Computed properties of Cd2MnCl6 (P-31m)

Cd2MnCl6 was built from Ca2MnI6 (P-31m) by replacing Ca by Cd, then replacing I by Cl.

The geometry is from r2SCAN+rVV10 (our DFT code, 500 eV cutoff) under symmetry constraints. Single-point runs followed with the hybrid HSE06 (VASP). Values from rVV10 (our DFT code) follow a separate relaxation.

Computing times, on virtual CPUs of a shared AMD EPYC server
Method | k-points | One run
r2SCAN+rVV10 (our DFT code) | 4×4×4 | 31 s on 2 CPUs
r2SCAN+rVV10 (VASP) | 4×4×4 | not given
rVV10 (our DFT code) | 4×4×4 | 46 s on 1 CPU
MS2 (VASP) | 4×4×4 | not given
HSE06 (VASP) | 2×2×2 | not given
DSH (VASP) | 2×2×2 | not given
HSE06+BSE (VASP) | 5×5×4 | not given
PBEsol+DMFT (w2dynamics) | 6×6×6 | not given
One run is the wall time to compute the 9-atom cell from scratch, at fixed geometry with those k-points, plus any analysis of its bands, orbitals and charges, which differs between methods. One run of DSH (VASP) leaves out the run for its permittivity. The time of a method with +BSE in its name includes its semilocal bands and screening, but not the run whose gap it borrows. DMFT's k-points and times are for primitive cells, which can have fewer atoms, and one run covers its bands and all the iterations of its loop.

The formation energy's elemental references include antiferromagnetic fcc Mn. Bulk Cd2MnCl6 was computed with parallel spins. At its relaxed geometry under rVV10, the lower of two antiparallel starts ends within 15 meV per magnetic atom, so the true order is left open.

The crystal is trigonal (P-31m). Its primitive cell in POSCAR format:
Cd2MnCl6
1.0
6.5414 0 0
-3.2707 5.665 0
0 0 5.8274
Cd Mn Cl
2 1 6
Direct
0.3333 0.6667 0
0.6667 0.3333 0
0 0 0
0.3224 0 0.2438
0.6776 0 0.7562
0 0.3224 0.2438
0 0.6776 0.7562
0.6776 0.6776 0.2438
0.3224 0.3224 0.7562

At 0 K, r2SCAN+rVV10 finds no imaginary vibration at the zone centre.

Property | r2SCAN+rVV10 | HSE06 | rVV10
Band gap (eV) | 2.99 | 4.33 | 1.71
Formation energy (eV/atom) | −1.509 | n/a | −1.262
Spin moment per atom (μB) | 0.56 | 0.56 | 0.56
Volume per atom (Å³) | 23.99 | n/a | 24.37
Bulk modulus (GPa) | n/a | n/a | 25
Harmonic-mean electron mass (m_e) | 0.488 | n/a | 0.485

In r2SCAN+rVV10 the valence edge is mainly Cl p and Mn d; the conduction edge is mainly Cd s and Mn d. The hybrid DSH in the program VASP disagrees on the band gap, giving 6.12 eV. OptPBE-vdW in the program VASP disagrees on the harmonic-mean electron mass, giving 0.618 m_e. Dynamical mean-field theory (PBEsol+DMFT in w2dynamics; U = 6.8 eV and J = 0.76 eV on Mn d; a static U of 4 eV on Cl p) describes the paramagnet at 600 K. Such results depend on U and J, and a gap is typically 0.6 eV off. The paramagnet is an insulator, whose states are 49% Mn d just below the gap and 3% just above. It has a gap of about 3.6 eV and unscreened d moments of up to 4.9 μB. Excitons were added by the Bethe-Salpeter equation (HSE06+BSE, in VASP), on r2SCAN bands moved rigidly to the gap of HSE06. In tests, such excitons' binding energies lay 10 to 90% above those of published calculations. The ions are held still. In a polar crystal their screening weakens the real binding, at times severalfold if it is well under 1 eV. In a magnet the binding energy is rough, and excitons that flip a spin are left out. The equation's k-mesh and limited bands can put its refractive index 5% off, or 10% near the absorption edge. HSE06's gap is often 1 to 3 eV too narrow in a wide-gap crystal, and about 1 eV in a thin film, which puts the excitons too low by as much, and an index up to 15% too high. In HSE06+BSE, the lowest direct exciton's binding energy is 0.71 eV and the mean refractive index at 589 nm is 1.89. The binding energy counts from the smallest direct gap, and that exciton is dark or weak.